Computed properties of In6AlP7 (R3m)

In6AlP7 was derived from Ga6AlP7 (R3m; itself made from GaP by substitution) by replacing Ga by In.

We optimised the atoms and lattice with plane-wave PBE in VASP, keeping the symmetry. For comparison we relaxed it with the machine-learned potential PET-MAD-S 1.6.

Computing times, on virtual CPUs of a shared server
Method | k-points | One run
PBE (VASP) | 7×7×7 | 3.5 min on 8 CPUs
PET-MAD-S 1.6 | n/a | under 1 s on 1 CPU
One run is the wall time to compute the 14-atom cell from scratch, at fixed geometry with those k-points, plus any analysis of its bands, orbitals and charges, which differs between methods.

The formation energy's elemental references include orthorhombic P.

Trigonal, R3m (No. 160, hexagonal axes), with a = 4.167 Å, c = 71.481 Å
Al 3a (0, 0, 0.8572)
P 3a (0, 0, 0.0356), 3a (0, 0, 0.7507), 3a (0, 0, 0.4658), 3a (0, 0, 0.1812), 3a (0, 0, 0.8905), 3a (0, 0, 0.6055), 3a (0, 0, 0.3205)
In 3a (0, 0, 0.9996), 3a (0, 0, 0.7147), 3a (0, 0, 0.4298), 3a (0, 0, 0.1449), 3a (0, 0, 0.5695), 3a (0, 0, 0.2845)

Al has 4 P at 2.37 to 2.50 Å; In has 4 P at 2.56 to 2.59 Å.

At 0 K, PET-MAD-S 1.6 finds no imaginary vibration in a supercell of 56 atoms.

Property | PBE | PET-MAD-S 1.6
Band gap (eV) | 0.67 | n/a
Formation energy (eV/atom) | −0.275 | −0.412
Volume per atom (Å³) | 25.59 | 24.93
Bulk modulus (GPa) | n/a | 67
Harmonic-mean electron mass (m_e) | 0.060 | n/a
Harmonic-mean hole mass (m_e) | 0.15 | n/a

In PBE the gap is direct; the valence edge is mainly P p; the conduction edge is mainly P s and In s. Local-orbital revPBE+D3(BJ) in the program CP2K disagrees on the band gap, giving 0.93 eV. mBJ in the program VASP has no result, as it failed a test of convergence.